Relaxed structures: CdZnO2

Biaxial strain was applied to CdZnO2 in the (0001) plane. Positive strain is tensile. Indices refer to the conventional cell of the ordered crystal (R3m). The atoms and the rest of the lattice relaxed, so that the only stress is the imposed one.

CdZnO2 (R3m), -1% biaxial strain in the (0001) plane, relaxed in PBEsol (GPAW):
{"group": "R3m", "cell": {"a": 3.321, "c": 17.114}, "sites": [["Cd", "3a", 0, 0, 0.5042], ["O", "3a", 0, 0, 0.1137], ["O", "3a", 0, 0, 0.6312], ["Zn", "3a", 0, 0, 0.0009]]}

CdZnO2 (R3m), -0.5% biaxial strain in the (0001) plane, relaxed in PBEsol (GPAW):
{"group": "R3m", "cell": {"a": 3.338, "c": 17.039}, "sites": [["Cd", "3a", 0, 0, 0.4962], ["O", "3a", 0, 0, 0.3684], ["O", "3a", 0, 0, 0.886], ["Zn", "3a", 0, 0, 0.9994]]}

CdZnO2 (R3m), +0.5% biaxial strain in the (0001) plane, relaxed in PBEsol (GPAW):
{"group": "R3m", "cell": {"a": 3.371, "c": 16.887}, "sites": [["Cd", "3a", 0, 0, 0.4971], ["O", "3a", 0, 0, 0.3678], ["O", "3a", 0, 0, 0.8852], ["Zn", "3a", 0, 0, 0.9999]]}

CdZnO2 (R3m), +1% biaxial strain in the (0001) plane, relaxed in PBEsol (GPAW):
{"group": "R3m", "cell": {"a": 3.388, "c": 16.811}, "sites": [["Cd", "3a", 0, 0, 0.4975], ["O", "3a", 0, 0, 0.3674], ["O", "3a", 0, 0, 0.8848], ["Zn", "3a", 0, 0, 0.0002]]}

CdZnO2 (R3m), +1% biaxial strain in the (0001) plane, other dimensions held, relaxed in PBEsol (GPAW):
{"group": "R3m", "cell": {"a": 3.388, "c": 16.966}, "sites": [["Cd", "3a", 0, 0, 0.4973], ["O", "3a", 0, 0, 0.3679], ["O", "3a", 0, 0, 0.8851], ["Zn", "3a", 0, 0, 0.9998]]}
